In4Ga2AsP3Sb2 (P1)

In4Ga2AsP3Sb2 was derived from In2GaAs2Sb (Cm; itself made from InAs by substitution) by replacing 75% of the As by P in an ordered pattern.

The DFT code relaxed the cell in r2SCAN, with the DFT code's soft PAW datasets, plane waves to 500 eV, Gaussian smearing of 0.02 eV. A copy was also relaxed with the hybrid HSE06 and PBEsol.

Computing times, on virtual CPUs of a shared AMD EPYC server
Method | k-points | One run
r2SCAN | 4×4×4 | 2.5 min on 1 CPU
PBEsol | 4×4×4 | 87 s on 1 CPU
r2SCAN+D3(BJ) | 4×4×4 | 73 s on 1 CPU
HSE06 | 2×2×2 | 68 s on 1 CPU
One run is the wall time to compute the 12-atom cell from scratch, at fixed geometry with those k-points, plus any analysis of its bands, orbitals and charges, which differs between methods. Semilocal runs correct the energies, forces and stresses of HSE06 for a coarse k-mesh, and a single run's time leaves them out.

Spin-orbit coupling is left out of the properties listed below, though the crystal holds Sb. The formation energy's elemental references include orthorhombic P. The HSE06 k-mesh is coarse, which can put its gap about 0.1 eV off.

data_In4Ga2AsP3Sb2
_symmetry_space_group_name_H-M 'P1'
_symmetry_Int_Tables_number 1
_cell_length_a 7.342
_cell_length_b 7.348
_cell_length_c 7.348
_cell_angle_alpha 70.27
_cell_angle_beta 60.31
_cell_angle_gamma 80.57
loop_
_atom_site_label
_atom_site_fract_x
_atom_site_fract_y
_atom_site_fract_z
Ga1 0.6903 0.8641 0.0316
Ga2 0.6923 0.3767 0.5181
P1 0.9787 0.994 0.0046
P2 0.9839 0.4935 0.5014
As1 0.6724 0.0122 0.6762
P3 0.6747 0.5119 0.1743
In1 0.9765 0.8652 0.3769
In2 0.9709 0.3668 0.8813
In3 0.3382 0.3914 0.2228
In4 0.3273 0.8901 0.7261
Sb1 0.3478 0.9922 0.3182
Sb2 0.3468 0.4918 0.8185

Band gap (eV): r2SCAN gives 0.22, HSE06 gives 0.58, PBEsol gives 0.00
Formation energy (eV/atom): r2SCAN gives −0.311, HSE06 gives −0.294, PBEsol gives −0.164
Volume per atom (Å³): r2SCAN gives 27.01, HSE06 gives 27.00, PBEsol gives 26.68
Bulk modulus (GPa): PBEsol gives 59

The r2SCAN gap is so narrow that the bands may be crossed or inverted.

At 0 K, r2SCAN finds no imaginary vibration at the zone centre.